Cd3HgSTe3 (Pmm2)

This crystal was built from Hg4STe3 (Pmm2; itself made from Hg2SSe by substitution) by replacing 75% of the Hg by Zn in an ordered pattern, then replacing Zn by Cd.

Structure relaxed by PBEsol in a DFT program. Also run on that structure: the hybrid B3LYP and r2SCAN+SOC.

Computing times, on virtual CPUs of a shared Intel Xeon (Granite Rapids) server
Method | k-points | One run
PBEsol | 7×3×5 | 2 min on 1 CPU
r2SCAN+SOC | 7×3×5 | 6.8 min on 2 CPUs
B3LYP | 4×2×3 | 3.5 min on 2 CPUs
PET-OMat-S | n/a | 1.3 s on 1 CPU
One run is the wall time to compute the 8-atom cell from scratch, at fixed geometry with those k-points, plus any analysis of its bands, orbitals and charges, which differs between methods.

The formation energy's elemental references include the S8 molecule.

data_Cd3HgSTe3
_symmetry_space_group_name_H-M 'Pmm2'
_symmetry_Int_Tables_number 25
_cell_length_a 4.485
_cell_length_b 8.996
_cell_length_c 6.285
_cell_angle_alpha 90
_cell_angle_beta 90
_cell_angle_gamma 90
loop_
_atom_site_label
_atom_site_fract_x
_atom_site_fract_y
_atom_site_fract_z
S1 0.5 0.5 0.9995
Te1 0.5 0 0.9948
Te2 0 0.2598 0.5
Cd1 0 0 0.2596
Cd2 0.5 0.2707 0.7653
Hg1 0 0.5 0.2156

Hg has 2 S at 2.62 and 2 Te at 2.80 Å.

At 0 K, PBEsol finds no imaginary vibration at the zone centre.

Property | Method and value
Band gap (eV) | PBEsol gives 0.07, B3LYP gives 1.19, r2SCAN+SOC gives 0.38
Formation energy (eV/atom) | PBEsol gives −0.343
Volume per atom (Å³) | PBEsol gives 31.70
Bulk modulus (GPa) | PBEsol gives 44
Shear modulus (GPa) | PBEsol gives 14
Highest TO phonon at Γ (cm⁻¹) | PBEsol gives 260

The PBEsol gap is so narrow that the bands may be crossed or inverted. The force field Stillinger-Weber disagrees on the highest TO phonon at Γ, giving 332 cm⁻¹.